Relaxed structures: AlB4N3P2

Biaxial strain was applied to AlB4N3P2 in the (0001) plane. Positive strain is tensile. Indices refer to the conventional cell of the ordered crystal (R3m). The atoms and the rest of the lattice relaxed, so that the only stress is the imposed one.

AlB4N3P2 (R3m), -1% biaxial strain in the (0001) plane, relaxed in r2SCAN (VASP):
{"group": "R3m", "cell": {"a": 2.931, "c": 36.171}, "sites": [["Al", "3a", 0, 0, 0.3976], ["B", "3a", 0, 0, 0.201], ["B", "3a", 0, 0, 0.6084], ["B", "3a", 0, 0, 0.7929], ["B", "3a", 0, 0, 0.9981], ["N", "3a", 0, 0, 0.3453], ["N", "3a", 0, 0, 0.7493], ["N", "3a", 0, 0, 0.9556], ["P", "3a", 0, 0, 0.1475], ["P", "3a", 0, 0, 0.5543]]}

AlB4N3P2 (R3m), -1% biaxial strain in the (0001) plane, relaxed in PBEsol (VASP):
{"group": "R3m", "cell": {"a": 2.923, "c": 36.223}, "sites": [["Al", "3a", 0, 0, 0.6026], ["B", "3a", 0, 0, 0.002], ["B", "3a", 0, 0, 0.2074], ["B", "3a", 0, 0, 0.3914], ["B", "3a", 0, 0, 0.7991], ["N", "3a", 0, 0, 0.0445], ["N", "3a", 0, 0, 0.2505], ["N", "3a", 0, 0, 0.655], ["P", "3a", 0, 0, 0.4454], ["P", "3a", 0, 0, 0.8523]]}

AlB4N3P2 (R3m), -2% biaxial strain in the (0001) plane, relaxed in r2SCAN (VASP):
{"group": "R3m", "cell": {"a": 2.902, "c": 36.265}, "sites": [["Al", "3a", 0, 0, 0.3975], ["B", "3a", 0, 0, 0.2008], ["B", "3a", 0, 0, 0.6084], ["B", "3a", 0, 0, 0.7928], ["B", "3a", 0, 0, 0.9981], ["N", "3a", 0, 0, 0.3453], ["N", "3a", 0, 0, 0.7494], ["N", "3a", 0, 0, 0.9556], ["P", "3a", 0, 0, 0.1476], ["P", "3a", 0, 0, 0.5544]]}

AlB4N3P2 (R3m), -2% biaxial strain in the (0001) plane, relaxed in PBEsol (VASP):
{"group": "R3m", "cell": {"a": 2.893, "c": 36.349}, "sites": [["Al", "3a", 0, 0, 0.3972], ["B", "3a", 0, 0, 0.2008], ["B", "3a", 0, 0, 0.6087], ["B", "3a", 0, 0, 0.7924], ["B", "3a", 0, 0, 0.9981], ["N", "3a", 0, 0, 0.3449], ["N", "3a", 0, 0, 0.7497], ["N", "3a", 0, 0, 0.9556], ["P", "3a", 0, 0, 0.1479], ["P", "3a", 0, 0, 0.5548]]}

AlB4N3P2 (R3m), -3% biaxial strain in the (0001) plane, relaxed in r2SCAN (VASP):
{"group": "R3m", "cell": {"a": 2.872, "c": 36.374}, "sites": [["Al", "3a", 0, 0, 0.6027], ["B", "3a", 0, 0, 0.0019], ["B", "3a", 0, 0, 0.2074], ["B", "3a", 0, 0, 0.3915], ["B", "3a", 0, 0, 0.7993], ["N", "3a", 0, 0, 0.0444], ["N", "3a", 0, 0, 0.2504], ["N", "3a", 0, 0, 0.6547], ["P", "3a", 0, 0, 0.4454], ["P", "3a", 0, 0, 0.8523]]}

AlB4N3P2 (R3m), -3% biaxial strain in the (0001) plane, relaxed in PBEsol (VASP):
{"group": "R3m", "cell": {"a": 2.864, "c": 36.46}, "sites": [["Al", "3a", 0, 0, 0.603], ["B", "3a", 0, 0, 0.0019], ["B", "3a", 0, 0, 0.2077], ["B", "3a", 0, 0, 0.3912], ["B", "3a", 0, 0, 0.7994], ["N", "3a", 0, 0, 0.0444], ["N", "3a", 0, 0, 0.2502], ["N", "3a", 0, 0, 0.6551], ["P", "3a", 0, 0, 0.4451], ["P", "3a", 0, 0, 0.852]]}

AlB4N3P2 (R3m), -3% biaxial strain in the (0001) plane, other dimensions held, relaxed in r2SCAN (VASP):
{"group": "R3m", "cell": {"a": 2.872, "c": 36.082}, "sites": [["Al", "3a", 0, 0, 0.6026], ["B", "3a", 0, 0, 0.0019], ["B", "3a", 0, 0, 0.2072], ["B", "3a", 0, 0, 0.3915], ["B", "3a", 0, 0, 0.7993], ["N", "3a", 0, 0, 0.0445], ["N", "3a", 0, 0, 0.2505], ["N", "3a", 0, 0, 0.6548], ["P", "3a", 0, 0, 0.4455], ["P", "3a", 0, 0, 0.8523]]}

AlB4N3P2 (R3m), -3% biaxial strain in the (0001) plane, other dimensions held, relaxed in PBEsol (VASP):
{"group": "R3m", "cell": {"a": 2.864, "c": 36.107}, "sites": [["Al", "3a", 0, 0, 0.603], ["B", "3a", 0, 0, 0.0019], ["B", "3a", 0, 0, 0.2076], ["B", "3a", 0, 0, 0.3912], ["B", "3a", 0, 0, 0.7993], ["N", "3a", 0, 0, 0.0445], ["N", "3a", 0, 0, 0.2503], ["N", "3a", 0, 0, 0.6551], ["P", "3a", 0, 0, 0.4451], ["P", "3a", 0, 0, 0.852]]}
